Relaxed structures: Te

In pure Te, every Te atom was replaced by S or Se. Each began in the structure of Te, and the atoms and the lattice relaxed within its symmetry.

Te (Pm-3m), relaxed in LDA (VASP):
{"group": "Pm-3m", "cell": {"a": 3.137}, "sites": [["Te", "1b", 0.5, 0.5, 0.5]]}

Te (Pm-3m), relaxed in revPBE+D3(BJ) (Quantum ESPRESSO):
{"group": "Pm-3m", "cell": {"a": 3.123}, "sites": [["Te", "1b", 0.5, 0.5, 0.5]]}

S (Pm-3m), relaxed in LDA (VASP):
{"group": "Pm-3m", "cell": {"a": 2.532}, "sites": [["S", "1b", 0.5, 0.5, 0.5]]}

S (Pm-3m), relaxed in revPBE+D3(BJ) (Quantum ESPRESSO):
{"group": "Pm-3m", "cell": {"a": 2.521}, "sites": [["S", "1b", 0.5, 0.5, 0.5]]}

Se (Pm-3m), relaxed in LDA (VASP):
{"group": "Pm-3m", "cell": {"a": 2.772}, "sites": [["Se", "1b", 0.5, 0.5, 0.5]]}

Se (Pm-3m), relaxed in revPBE+D3(BJ) (Quantum ESPRESSO):
{"group": "Pm-3m", "cell": {"a": 2.771}, "sites": [["Se", "1b", 0.5, 0.5, 0.5]]}
